Crystal record: YZr2NbO8 (I-4)

YZr2NbO8 was modelled from LaZr2NbO8 (I-4; itself made from HfGeO4 by substitution) by replacing La by Y.

The geometry is from HSE06 (our DFT code, 420 eV cutoff) under symmetry constraints. Single-point runs followed with mBEEF (VASP). Values from r2SCAN (our DFT code) and the machine-learned potential SevenNet-0+D3(BJ) follow a separate relaxation.

Computing times, on virtual CPUs of a shared AMD EPYC server
Method | k-points | One run
HSE06 (our DFT code) | 7×7×7 | 77 s on 6 CPUs
r2SCAN (our DFT code) | 7×7×7 | 93 s on 1 CPU
r2SCAN (our DFT code, second run) | 7×7×7 | 49 s on 1 CPU
mBEEF (VASP) | 7×7×7 | not given
r2SCANh (our DFT code) | 4×4×4 | 64 s on 2 CPUs
G0W0@r2SCAN (VASP) | 4×4×4 | not given
SevenNet-0+D3(BJ) | n/a | under 1 s on 1 CPU
One run is the wall time to compute the 12-atom cell from scratch, at fixed geometry with those k-points, plus any analysis of its bands, orbitals and charges, which differs between methods.

mBEEF is a meta-GGA that was fitted to molecules, solids and adsorption together. mBEEF typically makes a semiconductor's gap 0.5 eV too narrow.

Property | Method and value
Band gap (eV) | HSE06 gives 5.00, r2SCAN gives 3.82, mBEEF gives 3.85
Formation energy (eV/atom) | HSE06 gives −3.398, r2SCAN gives −3.559, SevenNet-0+D3(BJ) gives −3.262
Volume per atom (Å³) | HSE06 gives 11.63, r2SCAN gives 11.73, SevenNet-0+D3(BJ) gives 11.89
Harmonic-mean electron mass (m_e) | r2SCAN gives 2.053
Highest TO phonon at Γ (cm⁻¹) | SevenNet-0+D3(BJ) gives 755

In HSE06 the gap is indirect.

At 0 K, PBEsol in our DFT code finds it unstable, with imaginary vibration at the zone centre (down to 39i cm⁻¹).

data_YZr2NbO8
_symmetry_space_group_name_H-M 'I-4'
_symmetry_Int_Tables_number 82
_cell_length_a 5.153
_cell_length_b 5.153
_cell_length_c 10.514
_cell_angle_alpha 90
_cell_angle_beta 90
_cell_angle_gamma 90
loop_
_atom_site_label
_atom_site_fract_x
_atom_site_fract_y
_atom_site_fract_z
O1 0.1853 0.2242 0.1461
O2 0.2293 0.2033 0.4049
Zr1 0 0 0
Zr2 0 0.5 0.25
Nb1 0 0 0.5
Y1 0.5 0 0.25

Y has 8 O at 2.27 to 2.39 Å; Zr has 8 O at 2.03 to 2.53 Å; Nb has 4 O at 1.87 Å.